Crystal record: HfVCr2N2 (Amm2)

HfVCr2N2 was derived from TiVMo2N2 (Amm2; itself made from Ti2N by substitution) by replacing Ti by Hf, then replacing Mo by Cr.

How was it computed?
Our DFT code relaxed the cell in PBEsol, with our DFT code's soft PAW datasets, plane waves to 420 eV, Gaussian smearing of 0.1 eV. That geometry also served for v2-sregTM (VASP). A copy was also relaxed with the machine-learned potential MACE-MPA-0.

Computing times, on virtual CPUs of a shared AMD EPYC server
Method | k-points | One run
PBEsol (our DFT code) | 13×8×8 | 2.2 min on 1 CPU
v2-sregTM (VASP) | 13×8×8 | not given
r2SCAN (VASP) | 13×8×8 | not given
MACE-MPA-0 | n/a | under 1 s on 1 CPU
PBEsol+DMFT (w2dynamics) | 14×8×8 | not given
One run is the wall time to compute the 6-atom cell from scratch, at fixed geometry with those k-points, plus any analysis of its bands, orbitals and charges, which differs between methods. DMFT's k-points and times are for primitive cells, which can have fewer atoms, and one run covers its bands and all the iterations of its loop.

v2-sregTM is a simplified and regularised form of Tao and Mo's meta-GGA. The density of states is a broadened average over interpolated bands, and can be 20% or more from the value at the Fermi level itself. Bulk HfVCr2N2 was computed with parallel spins. At its relaxed geometry under PBEsol, one antiparallel start ends within 15 meV per magnetic atom, so the true order is left open.

Where are the atoms?
The crystal is orthorhombic (Amm2). Its primitive cell in extended XYZ format, in Å:
6
Lattice="2.8889 0 0 0 3.1932 3.589 0 -3.1932 3.589" pbc="T T T"
N 1.444 0 3.446
N 0 0 0.141
Hf 0 0 5.122
V 0 0 2.082
Cr 1.444 1.902 3.577
Cr 1.444 -1.902 3.577

What does the calculation predict?
Property | PBEsol | MACE-MPA-0 | v2-sregTM
Formation energy (eV/atom) | −0.803 | −0.744 | n/a
Spin moment per atom (μB) | 0.21 | n/a | 0.34
Volume per atom (Å³) | 11.04 | 11.26 | n/a
Density of states at E_F (states/eV per atom) | 0.94 | n/a | 0.76

It has no band gap in PBEsol, and the states at the Fermi level are mainly Cr d and V d. The hybrid HSE06 in our DFT code has no result, as its electronic state failed the program's own checks. The hybrid HSE06 in the program VASP has no result, as it failed a test of convergence. Dynamical mean-field theory (PBEsol+DMFT in w2dynamics; U = 5.7 eV and J = 0.7 eV on Cr d; U = 5.8 eV and J = 0.64 eV on V d; a static U of 6 eV on N p) describes the paramagnet at 600 K. Such results depend on U and J, and some true Mott insulators stay metals. The paramagnet is a Fermi liquid. It has a mass enhancement of 1.7 and unscreened d moments of up to 0.8 μB.

What is known of its stability?
At 0 K, MACE-MPA-0 finds it unstable, with imaginary vibration at the zone centre (down to 36i cm⁻¹).